La2OsIrSi4 (Amm2)

La2OsIrSi4 was built from La2FeRhSi4 (Amm2) by replacing Fe by Os, then replacing Rh by Ir.

How was it computed?
The geometry is from PBEsol (GPAW, 650 eV cutoff) under symmetry constraints. Single-point runs followed with the hybrid HSE06 (VASP). Values from the machine-learned potential SevenNet-0 and r2SCAN (VASP) follow a separate relaxation.

Computing times, on virtual CPUs of a shared Intel Xeon server
Method | k-points | One run
PBEsol (GPAW) | 10×9×9 | 31 min on 8 CPUs
r2SCAN (VASP) | 10×9×9 | not given
OFR2 (VASP) | 10×9×9 | not given
HSE06 (VASP) | 8×8×8 | not given
SevenNet-0 | n/a | under 1 s on 1 CPU
One run is the wall time to compute the 8-atom cell from scratch, at fixed geometry with those k-points, plus any analysis of its bands, orbitals and charges, which differs between methods. HSE06 (VASP) takes its exact exchange from every second k-point along each axis.

HSE06 tends to make a metal's bands too wide and its moments too large, so a GGA is often nearer to measurement. The density of states is a broadened average over interpolated bands, and can be 20% or more from the value at the Fermi level itself.

Where are the atoms?
The crystal is orthorhombic, Amm2 (No. 38), with a = 4.118 Å, b = 4.232 Å, c = 17.141 Å. Its sites are Si 2a (0, 0, 0.6400), 2a (0, 0, 0.7856), 2b (1/2, 0, 0.4225), 2b (1/2, 0, 0.5677); Os 2a (0, 0, 0.3535); Ir 2b (1/2, 0, 0.8547); La 2a (0, 0, 0.0009), 2b (1/2, 0, 0.2074).

What does the calculation predict?
Property | Method and value
Formation energy (eV/atom) | PBEsol gives −0.849, SevenNet-0 gives −0.843, r2SCAN gives −0.901
Volume per atom (Å³) | PBEsol gives 18.67, SevenNet-0 gives 19.15, r2SCAN gives 19.11
Bulk modulus (GPa) | SevenNet-0 gives 114
Density of states at E_F (states/eV per atom) | PBEsol gives 0.45, HSE06 gives 0.29, r2SCAN gives 0.40

It has no band gap in PBEsol. It has none in HSE06 either.

What is known of its stability?
At 0 K, SevenNet-0 finds no imaginary vibration in a supercell of 32 atoms.